Relaxed structures: SrCu7O12

In SrCu7O12, one O atom in 24 was replaced by C, N or F. All runs used one cell of 40 atoms, in which the atoms and the lattice relaxed.

SrCu7O12 (Im-3), relaxed in r2SCAN:
{"group": "Im-3", "cell": {"a": 7.254}, "sites": [["Cu", "6b", 0, 0, 0.5], ["Cu", "8c", 0.25, 0.25, 0.25], ["O", "24g", 0, 0.3152, 0.1759], ["Sr", "2a", 0, 0, 0]]}

SrCu7O12 (Im-3), relaxed in PBEsol:
{"group": "Im-3", "cell": {"a": 7.245}, "sites": [["Cu", "6b", 0, 0, 0.5], ["Cu", "8c", 0.25, 0.25, 0.25], ["O", "24g", 0, 0.3149, 0.1755], ["Sr", "2a", 0, 0, 0]]}

SrCu7O12 (Im-3), relaxed in HSE06:
{"group": "Im-3", "cell": {"a": 7.248}, "sites": [["Cu", "6b", 0, 0, 0.5], ["Cu", "8c", 0.25, 0.25, 0.25], ["O", "24g", 0, 0.3157, 0.1756], ["Sr", "2a", 0, 0, 0]]}

SrCu7O12 (Im-3), relaxed in HISS:
{"group": "Im-3", "cell": {"a": 7.201}, "sites": [["Cu", "6b", 0, 0, 0.5], ["Cu", "8c", 0.25, 0.25, 0.25], ["O", "24g", 0, 0.3161, 0.1755], ["Sr", "2a", 0, 0, 0]]}

C substituting for O in SrCu7O12 (Im-3), 1 in 24, relaxed in r2SCAN:
40
Lattice="0.0208 -7.1699 0 0 0 7.2884 -7.5344 0.0202 0" pbc="T T T"
Cu -4.131 -7.086 0
C -2.417 -6.339 0
O -5.339 -5.758 0
Cu -0.162 -3.601 0
Cu -3.819 -3.546 0
O -5.291 -1.371 0
O -2.31 -0.398 0
Sr -7.354 -0.012 0
O -0.104 -4.928 1.274
O -2.5 -3.557 1.304
O -0.128 -2.264 1.27
O -5.077 -3.571 1.397
Cu -1.843 -5.394 1.834
Cu -5.662 -5.337 1.847
Cu -5.662 -1.817 1.846
Cu -1.838 -1.822 1.904
O -3.639 -5.857 2.346
O -3.613 -1.323 2.348
O -6.171 -0.003 2.29
O -1.217 -0.026 2.312
O -6.105 -4.859 3.644
O -1.309 -4.843 3.644
Cu -7.468 -3.6 3.644
Sr -3.731 -3.598 3.644
O -1.275 -2.377 3.644
O -6.099 -2.329 3.644
Cu -7.46 0.011 3.644
Cu -3.62 -0.003 3.644
O -3.639 -5.857 4.943
O -3.613 -1.323 4.941
O -6.171 -0.003 4.998
O -1.217 -0.026 4.977
Cu -5.662 -5.337 5.442
Cu -5.662 -1.817 5.443
Cu -1.838 -1.822 5.385
Cu -1.843 -5.394 5.454
O -5.077 -3.571 5.892
O -0.104 -4.928 6.015
O -2.5 -3.557 5.985
O -0.128 -2.264 6.019

C substituting for O in SrCu7O12 (Im-3), 1 in 24, relaxed in PBEsol:
40
Lattice="0.0282 -7.1742 0 0 0 7.29 -7.4641 0.0282 0" pbc="T T T"
Cu -4.076 -7.076 0
C -2.361 -6.324 0
O -5.275 -5.749 0
Cu -0.112 -3.601 0
Cu -3.765 -3.541 0
O -5.22 -1.369 0
O -2.272 -0.391 0
Sr -7.27 -0.006 0
O -0.063 -4.934 1.274
O -2.453 -3.557 1.306
O -0.086 -2.255 1.268
O -5.008 -3.568 1.399
Cu -1.828 -5.401 1.822
Cu -5.601 -5.334 1.848
Cu -5.605 -1.812 1.848
Cu -1.822 -1.819 1.907
O -3.646 -5.853 2.344
O -3.622 -1.32 2.345
O -6.123 0.003 2.295
O -1.219 -0.025 2.308
O -6.048 -4.855 3.645
O -1.318 -4.856 3.645
Cu -7.407 -3.603 3.645
Sr -3.689 -3.599 3.645
O -1.28 -2.387 3.645
O -6.041 -2.339 3.645
Cu -7.404 0.023 3.645
Cu -3.641 0.002 3.645
O -3.646 -5.853 4.946
O -3.622 -1.32 4.945
O -6.123 0.003 4.995
O -1.219 -0.025 4.982
Cu -5.601 -5.334 5.442
Cu -5.605 -1.812 5.442
Cu -1.822 -1.819 5.383
Cu -1.828 -5.401 5.468
O -5.008 -3.568 5.891
O -0.063 -4.934 6.016
O -2.453 -3.557 5.984
O -0.086 -2.255 6.022

C substituting for O in SrCu7O12 (Im-3), 1 in 24, relaxed in HSE06 (doubtful: the cells may differ in a second way, such as a distortion that only some of them made, so their differences needn't come from the stated change):
40
Lattice="0.0384 -7.0965 0 0 0 7.2262 -7.8963 0.0374 0" pbc="T T T"
Cu -4.381 -7.031 0
C -2.645 -6.289 0
O -5.654 -5.709 0
Cu -0.37 -3.561 0
Cu -4.03 -3.483 0
O -5.659 -1.342 0
O -2.529 -0.372 0
Sr -7.775 0.008 0
O -0.264 -4.872 1.239
O -0.298 -2.25 1.236
O -2.692 -3.473 1.282
O -5.312 -3.527 1.405
Cu -5.959 -5.27 1.818
Cu -5.967 -1.801 1.815
Cu -1.887 -5.29 1.855
Cu -1.918 -1.816 1.883
O -6.502 0.003 2.249
O -3.559 -5.788 2.34
O -1.215 -0.048 2.289
O -3.587 -1.304 2.354
O -6.354 -4.81 3.613
O -1.222 -4.755 3.613
Sr -3.927 -3.551 3.613
Cu -7.73 -3.539 3.613
O -6.325 -2.296 3.613
O -1.121 -2.322 3.613
Cu -7.8 -0.014 3.613
Cu -3.537 0.005 3.613
O -3.559 -5.788 4.886
O -3.587 -1.304 4.872
O -1.215 -0.048 4.938
O -6.502 0.003 4.977
Cu -1.918 -1.816 5.343
Cu -5.959 -5.27 5.408
Cu -1.887 -5.29 5.371
Cu -5.967 -1.801 5.411
O -5.312 -3.527 5.821
O -2.692 -3.473 5.944
O -0.264 -4.872 5.987
O -0.298 -2.25 5.991

C substituting for O in SrCu7O12 (Im-3), 1 in 24, relaxed in HISS (doubtful: the cells may differ in a second way, such as a distortion that only some of them made, so their differences needn't come from the stated change):
40
Lattice="0.0931 -7.0938 0 0 0 7.1485 -7.8426 0.0951 0" pbc="T T T"
Cu -4.289 -6.985 0
C -2.596 -6.209 0
O -5.565 -5.656 0
Cu -0.324 -3.542 0
Cu -3.995 -3.406 0
O -5.608 -1.32 0
O -2.514 -0.276 0
Sr -7.743 0.066 0
O -0.229 -4.841 1.233
O -0.281 -2.242 1.212
O -2.679 -3.389 1.252
O -5.282 -3.482 1.39
Cu -5.852 -5.236 1.802
Cu -5.923 -1.757 1.792
Cu -1.904 -1.786 1.842
Cu -1.83 -5.199 1.865
O -6.44 0.049 2.217
O -3.471 -5.724 2.324
O -3.562 -1.24 2.317
O -1.184 -0.152 2.278
Cu -3.412 -7.037 3.574
O -1.072 -4.926 3.574
O -6.208 -4.764 3.574
Cu -7.645 -3.558 3.574
Sr -3.873 -3.467 3.574
O -1.155 -2.536 3.574
O -6.317 -2.232 3.574
Cu -7.744 -0.038 3.574
O -3.471 -5.724 4.825
O -3.562 -1.24 4.831
O -1.184 -0.152 4.87
O -6.44 0.049 4.931
Cu -5.852 -5.236 5.347
Cu -1.83 -5.199 5.283
Cu -1.904 -1.786 5.306
Cu -5.923 -1.757 5.357
O -5.282 -3.482 5.759
O -0.229 -4.841 5.916
O -2.679 -3.389 5.897
O -0.281 -2.242 5.937

N substituting for O in SrCu7O12 (Im-3), 1 in 24, relaxed in r2SCAN:
40
Lattice="-0.014 -7.2348 0 0 0 7.2431 -7.3004 -0.0141 0" pbc="T T T"
Cu -3.684 -7.221 0
O -5.051 -5.982 0
N -2.505 -5.812 0
Cu -3.649 -3.667 0
Cu -7.299 -3.638 0
O -4.984 -1.326 0
O -2.253 -1.185 0
Sr -7.256 -0.041 0
O -0.012 -4.968 1.266
O -4.931 -3.65 1.343
O -2.365 -3.599 1.339
O -7.298 -2.305 1.279
Cu -5.493 -5.444 1.817
Cu -1.83 -5.44 1.8
Cu -5.473 -1.836 1.813
Cu -1.823 -1.799 1.807
O -1.284 -7.234 2.269
O -3.652 -1.348 2.342
O -6.014 -0.021 2.286
O -3.666 -5.907 2.354
Cu -7.31 -7.243 3.622
O -5.964 -4.907 3.622
O -1.344 -4.895 3.622
Cu -7.306 -3.633 3.622
Sr -3.646 -3.626 3.622
O -5.952 -2.369 3.622
O -1.347 -2.341 3.622
Cu -3.657 -0.017 3.622
O -3.666 -5.907 4.889
O -3.652 -1.348 4.901
O -1.284 -7.234 4.974
O -6.014 -0.021 4.957
Cu -5.493 -5.444 5.426
Cu -1.83 -5.44 5.443
Cu -5.473 -1.836 5.43
Cu -1.823 -1.799 5.436
O -4.931 -3.65 5.9
O -2.365 -3.599 5.904
O -0.012 -4.968 5.977
O -7.298 -2.305 5.964

N substituting for O in SrCu7O12 (Im-3), 1 in 24, relaxed in PBEsol:
40
Lattice="-0.0158 -7.2205 0 0 0 7.2314 -7.2952 -0.0159 0" pbc="T T T"
Cu -3.68 -7.204 0
O -5.053 -5.976 0
N -2.521 -5.785 0
Cu -3.648 -3.674 0
Cu -7.295 -3.632 0
O -4.965 -1.332 0
O -2.236 -1.165 0
Sr -7.246 -0.045 0
O -0.016 -4.961 1.262
O -4.927 -3.648 1.346
O -2.369 -3.592 1.342
O -7.293 -2.299 1.275
Cu -5.492 -5.436 1.815
Cu -1.834 -5.429 1.793
Cu -5.469 -1.836 1.811
Cu -1.822 -1.795 1.802
O -1.281 -7.218 2.261
O -3.648 -1.349 2.339
O -6.013 -0.024 2.279
O -3.666 -5.892 2.354
Cu -7.308 -7.227 3.616
O -5.96 -4.898 3.616
O -1.344 -4.89 3.616
Sr -3.643 -3.619 3.616
Cu -0.008 -3.613 3.616
O -5.946 -2.37 3.616
O -1.348 -2.337 3.616
Cu -3.654 -0.019 3.616
O -3.666 -5.892 4.877
O -3.648 -1.349 4.892
O -1.281 -7.218 4.971
O -6.013 -0.024 4.952
Cu -5.492 -5.436 5.416
Cu -1.834 -5.429 5.438
Cu -5.469 -1.836 5.421
Cu -1.822 -1.795 5.429
O -4.927 -3.648 5.886
O -2.369 -3.592 5.89
O -0.016 -4.961 5.97
O -7.293 -2.299 5.956

N substituting for O in SrCu7O12 (Im-3), 1 in 24, relaxed in HSE06 (doubtful: the cells may differ in a second way, such as a distortion that only some of them made, so their differences needn't come from the stated change):
40
Lattice="-0.052 -7.2544 0 0 0 7.0673 -7.5842 -0.0519 0" pbc="T T T"
Cu -3.833 -7.208 0
O -5.226 -5.987 0
N -2.623 -5.787 0
Cu -7.321 -3.721 0
Cu -3.71 -3.503 0
O -5.159 -1.245 0
O -2.341 -1.188 0
Sr -7.513 -0.085 0
O -7.409 -5.03 1.248
O -7.378 -2.405 1.245
O -2.412 -3.56 1.324
O -4.991 -3.514 1.295
Cu -1.911 -5.486 1.737
Cu -5.737 -5.481 1.77
Cu -5.697 -1.873 1.771
Cu -1.909 -1.809 1.757
O -1.38 -0.051 2.172
O -4.068 -5.944 2.283
O -4.016 -1.321 2.29
O -6.395 -0.221 2.252
Cu -4.144 -7.256 3.534
O -6.284 -5 3.534
O -1.44 -4.956 3.534
Sr -3.789 -3.668 3.534
Cu -0.057 -3.691 3.534
O -6.237 -2.522 3.534
O -1.406 -2.367 3.534
Cu -0.099 -0.146 3.534
O -4.068 -5.944 4.784
O -4.016 -1.321 4.777
O -6.395 -0.221 4.815
O -1.38 -0.051 4.895
Cu -5.737 -5.481 5.297
Cu -1.911 -5.486 5.33
Cu -5.697 -1.873 5.296
Cu -1.909 -1.809 5.31
O -2.412 -3.56 5.743
O -7.409 -5.03 5.819
O -4.991 -3.514 5.772
O -7.378 -2.405 5.822

F substituting for O in SrCu7O12 (Im-3), 1 in 24, relaxed in r2SCAN:
40
Lattice="-0.0176 -7.2514 0 0 0 7.3114 -7.2566 -0.0176 0" pbc="T T T"
O -4.997 -6.012 0
F -2.318 -6.023 0
Cu -3.638 -3.626 0
Cu -0.022 -3.625 0
O -5.004 -1.316 0
O -2.319 -1.298 0
Cu -3.699 -0.07 0
Sr -7.254 -0.026 0
O -0.022 -4.974 1.277
O -4.91 -3.641 1.349
O -0.014 -2.285 1.281
O -2.364 -3.643 1.352
Cu -5.453 -5.453 1.834
Cu -5.453 -1.831 1.837
Cu -1.821 -1.812 1.83
Cu -1.798 -5.414 1.901
O -5.997 -7.265 2.307
O -1.28 -7.236 2.305
O -3.62 -5.922 2.368
O -3.631 -1.343 2.373
Cu -3.64 -7.258 3.656
O -5.915 -4.903 3.656
O -1.323 -4.872 3.656
Cu -7.247 -3.618 3.656
Sr -3.643 -3.622 3.656
O -5.914 -2.35 3.656
O -1.339 -2.334 3.656
Cu -7.247 -0.026 3.656
O -3.62 -5.922 4.943
O -3.631 -1.343 4.938
O -5.997 -7.265 5.005
O -1.28 -7.236 5.006
Cu -1.798 -5.414 5.411
Cu -5.453 -5.453 5.478
Cu -5.453 -1.831 5.475
Cu -1.821 -1.812 5.481
O -0.022 -4.974 6.034
O -4.91 -3.641 5.963
O -2.364 -3.643 5.96
O -0.014 -2.285 6.03

F substituting for O in SrCu7O12 (Im-3), 1 in 24, relaxed in PBEsol:
40
Lattice="-0.0188 -7.2419 0 0 0 7.3049 -7.2448 -0.0188 0" pbc="T T T"
O -4.995 -6.005 0
F -2.31 -6.014 0
Cu -3.631 -3.615 0
Cu -0.023 -3.622 0
O -5.003 -1.316 0
O -2.315 -1.298 0
Cu -3.694 -0.071 0
Sr -7.241 -0.029 0
O -0.022 -4.975 1.27
O -0.013 -2.282 1.278
O -4.898 -3.637 1.351
O -2.361 -3.635 1.353
Cu -5.447 -5.446 1.832
Cu -5.445 -1.83 1.835
Cu -1.819 -1.81 1.829
Cu -1.796 -5.406 1.903
O -5.992 -7.256 2.302
O -1.276 -7.229 2.299
O -3.616 -5.916 2.366
O -3.628 -1.344 2.374
Cu -3.637 -7.249 3.652
O -5.902 -4.892 3.652
O -1.321 -4.86 3.652
Cu -7.234 -3.61 3.652
Sr -3.638 -3.618 3.652
O -5.901 -2.346 3.652
O -1.34 -2.33 3.652
Cu -7.236 -0.031 3.652
O -3.616 -5.916 4.939
O -3.628 -1.344 4.931
O -5.992 -7.256 5.003
O -1.276 -7.229 5.006
Cu -1.796 -5.406 5.402
Cu -5.447 -5.446 5.472
Cu -5.445 -1.83 5.47
Cu -1.819 -1.81 5.476
O -0.022 -4.975 6.034
O -4.898 -3.637 5.954
O -2.361 -3.635 5.951
O -0.013 -2.282 6.027

F substituting for O in SrCu7O12 (Im-3), 1 in 24, relaxed in HSE06 (doubtful: the cells may differ in a second way, such as a distortion that only some of them made, so their differences needn't come from the stated change):
40
Lattice="-0.1124 -7.2377 0 0 0 7.1646 -7.5637 -0.1116 0" pbc="T T T"
F -2.58 -6.246 0
O -5.292 -6.079 0
Cu -3.946 -3.821 0
Cu -0.369 -3.59 0
O -5.249 -1.417 0
O -2.533 -1.426 0
Cu -3.891 -0.193 0
Sr -0.007 -0.005 0
O -0.298 -4.921 1.243
O -2.666 -3.826 1.301
O -0.271 -2.285 1.257
O -5.232 -3.73 1.36
Cu -5.747 -5.518 1.798
Cu -5.705 -1.901 1.8
Cu -1.929 -1.825 1.796
Cu -1.947 -5.421 1.86
O -6.272 -7.304 2.225
O -1.265 -7.074 2.294
O -3.583 -1.352 2.321
O -3.633 -5.958 2.35
Cu -3.601 -7.283 3.582
Cu -7.55 -7.223 3.582
O -6.213 -4.965 3.582
O -1.342 -4.781 3.582
Cu -7.562 -3.646 3.582
Sr -3.836 -3.65 3.582
O -6.181 -2.383 3.582
O -1.368 -2.297 3.582
O -3.633 -5.958 4.814
O -3.583 -1.352 4.844
O -6.272 -7.304 4.94
O -1.265 -7.074 4.871
Cu -1.947 -5.421 5.304
Cu -5.747 -5.518 5.367
Cu -5.705 -1.901 5.365
Cu -1.929 -1.825 5.369
O -5.232 -3.73 5.805
O -0.298 -4.921 5.922
O -2.666 -3.826 5.864
O -0.271 -2.285 5.908
